ScNbO4 (I41/amd)

This crystal was derived from LuVO4 (I41/amd) by replacing V by Nb, then replacing Lu by Sc.

VASP relaxed the cell in r2SCAN, with PBE PAW potentials (O, Sc_sv, Nb_sv), a 520 eV cutoff, Gaussian smearing of 0.02 eV. That geometry also served for the hybrid HSE06 (VASP). A copy was also relaxed with PBEsol (VASP).

Computing times, on virtual CPUs of a shared AMD EPYC server
Method | k-points | One run
r2SCAN (VASP) | 5×5×5 | 3.5 min on 2 CPUs
PBEsol (VASP) | 5×5×5 | 2.8 min on 1 CPU
SCAN (VASP) | 5×5×5 | 2.5 min on 4 CPUs
HLE17 (VASP) | 5×5×5 | 46 min on 1 CPU
DD-r2SCANH (VASP) | 3×3×3 | 5.6 min on 16 CPUs
HSE06 (VASP) | 3×3×3 | 6.5 min on 16 CPUs
One run is the wall time to compute the 12-atom cell from scratch, at fixed geometry with those k-points, plus any analysis of its bands, orbitals and charges, which differs between methods. One run of DD-r2SCANH (VASP) leaves out the run for its permittivity. Semilocal runs correct the energies, forces and stresses of HSE06 (VASP) for a coarse k-mesh, and a single run's time leaves them out.

A machine-learned potential finds that this structure, once disturbed, distorts and gains at least 20 meV per atom. The HSE06 k-mesh is coarse, which can put its gap about 0.05 eV off.

The crystal is tetragonal (I41/amd). Its primitive cell in extended XYZ format, in Å:
12
Lattice="-3.4475 3.4475 3.2946 3.4475 -3.4475 3.2946 3.4475 3.4475 -3.2946" pbc="T T T"
O 3.447 2.044 -1.19
O 3.447 1.404 2.837
O 4.851 0 0.458
O 2.044 3.447 1.19
O 0 1.404 2.105
O 3.447 -1.404 2.837
O 2.044 0 0.458
O 1.404 0 4.484
Nb 0 0 3.295
Nb 3.447 0 1.647
Sc 0 3.447 1.647
Sc 0 0 0

Band gap (eV): r2SCAN gives 3.97, HSE06 gives 5.11, PBEsol gives 3.47
Formation energy (eV/atom): r2SCAN gives −3.234, PBEsol gives −3.024
Volume per atom (Å³): r2SCAN gives 13.05, PBEsol gives 12.88
Harmonic-mean electron mass (m_e): r2SCAN gives 0.994, HSE06 gives 0.963, PBEsol gives 0.957
Harmonic-mean hole mass (m_e): r2SCAN gives 1.39, HSE06 gives 1.36, PBEsol gives 1.36
Long-wavelength refractive index: PBEsol gives 2.18

In r2SCAN the gap is direct; the valence edge is mainly O p; the conduction edge is mainly Nb d and Sc d.

At 0 K, r2SCAN finds a vibration that is very soft or unstable.